Crystal record: AgCu2Cl4 (P-42m)

The starting structure is a calculated one from the Alexandria database (agm003449879).

Structure relaxed by r2SCAN in the program VASP. Relaxed separately: PBEsol (VASP) and the machine-learned potential PET-MAD-S 1.6.

Computing times, on virtual CPUs of a shared Intel Xeon server
Method | k-points | One run
r2SCAN (VASP) | 7×7×6 | not given
r2SCAN (GPAW) | 7×7×6 | 1.9 min on 6 CPUs
PBEsol (VASP) | 7×7×6 | not given
r2SCAN-L (VASP) | 7×7×6 | not given
LAK (VASP) | 7×7×6 | not given
PET-MAD-S 1.6 | n/a | under 1 s on 1 CPU
One run is the wall time to compute the 7-atom cell from scratch, at fixed geometry with those k-points, plus any analysis of its bands, orbitals and charges, which differs between methods.

The density of states is a broadened average over interpolated bands, and can be 20% or more from the value at the Fermi level itself. A review of the runs doubts the density of states, as the average over energy may be far from the value at the Fermi level itself, and can even change the other way.

The crystal is tetragonal (P-42m). Its primitive cell in JSON:
{"lattice_angstrom": [[5.2285, 0.0, 0.0], [0.0, 5.2285, 0.0], [0.0, 0.0, 5.9877]], "species": ["Cl", "Cl", "Cl", "Cl", "Cu", "Cu", "Ag"], "fractional": [[0.2622, 0.2622, 0.277], [0.2622, 0.7378, 0.723], [0.7378, 0.7378, 0.277], [0.7378, 0.2622, 0.723], [0.5, 0.0, 0.5], [0.0, 0.5, 0.5], [0.0, 0.0, 0.0]]}

Property | r2SCAN | PBEsol | PET-MAD-S 1.6
Formation energy (eV/atom) | −0.640 | −0.500 | −0.646
Volume per atom (Å³) | 23.38 | 22.54 | 23.59
Bulk modulus (GPa) | n/a | n/a | 22
Density of states at E_F (states/eV per atom) | 1.10 | 1.05 | n/a
Highest phonon at Γ (cm⁻¹) | n/a | n/a | 264

It has no band gap in r2SCAN, and the states at the Fermi level are mainly Cu d. The tight-binding model GFN1-xTB disagrees on the density of states at E_F, giving 2.56 states/eV per atom. The hybrid HSE06 in the program VASP has no result, as it failed a test of convergence. The hybrid M06-SX in the program VASP has no result, as it failed a test of convergence.

At 0 K, local-orbital AM05 in the program SIESTA finds no imaginary vibration at the zone centre.